Computed properties of Pb3S2Te (Cmmm)

Pb3S2Te was built from Pb3S2Te (I4/mmm; itself made from PbS by substitution) by rearranging the S and Te atoms into a pattern of space group Cmmm.

The geometry is from LDA (420 eV cutoff) under symmetry constraints. Values from the machine-learned potential PET-OMat-S and r2SCAN+rVV10 follow a separate relaxation.

Computing times, on virtual CPUs of a shared Intel Xeon (Granite Rapids) server
Method | k-points | One run
LDA | 5×5×5 | 1.9 min on 1 CPU
r2SCAN+rVV10 | 5×5×5 | 66 s on 2 CPUs
PBE0 | 3×3×3 | 4.4 min on 2 CPUs
PET-OMat-S | n/a | under 1 s on 1 CPU
One run is the wall time to compute the 12-atom cell from scratch, at fixed geometry with those k-points, plus any analysis of its bands, orbitals and charges, which differs between methods.

A machine-learned potential finds that this structure, once disturbed, distorts and gains at least 14 meV per atom. Spin-orbit coupling is left out of the properties listed below, though the crystal holds Pb and Te. The formation energy's elemental references include the S8 molecule.

{"space_group": "Cmmm (No. 65)", "abc_angstrom": [6.054, 18.102, 6.063], "angles": [90, 90, 90], "sites": [["S", "2d", 0, 0, 0.5], ["S", "2b", 0, 0.5, 0], ["S", "4i", 0, 0.1646, 0], ["Te", "4j", 0, 0.3286, 0.5], ["Pb", "4i", 0, 0.3319, 0], ["Pb", "4j", 0, 0.1555, 0.5], ["Pb", "2a", 0, 0, 0], ["Pb", "2c", 0, 0.5, 0.5]]}

Band gap (eV): LDA gives 0.00, r2SCAN+rVV10 gives 0.40
Formation energy (eV/atom): LDA gives −0.464, PET-OMat-S gives −0.445, r2SCAN+rVV10 gives −0.583
Volume per atom (Å³): LDA gives 27.68, PET-OMat-S gives 30.07, r2SCAN+rVV10 gives 29.09

It has no band gap in LDA.

At 0 K, PET-OMat-S finds it unstable, with imaginary vibration at the zone centre (down to 68i cm⁻¹). In LDA another ordering, of space group Cmcm, lies 11 meV/atom lower.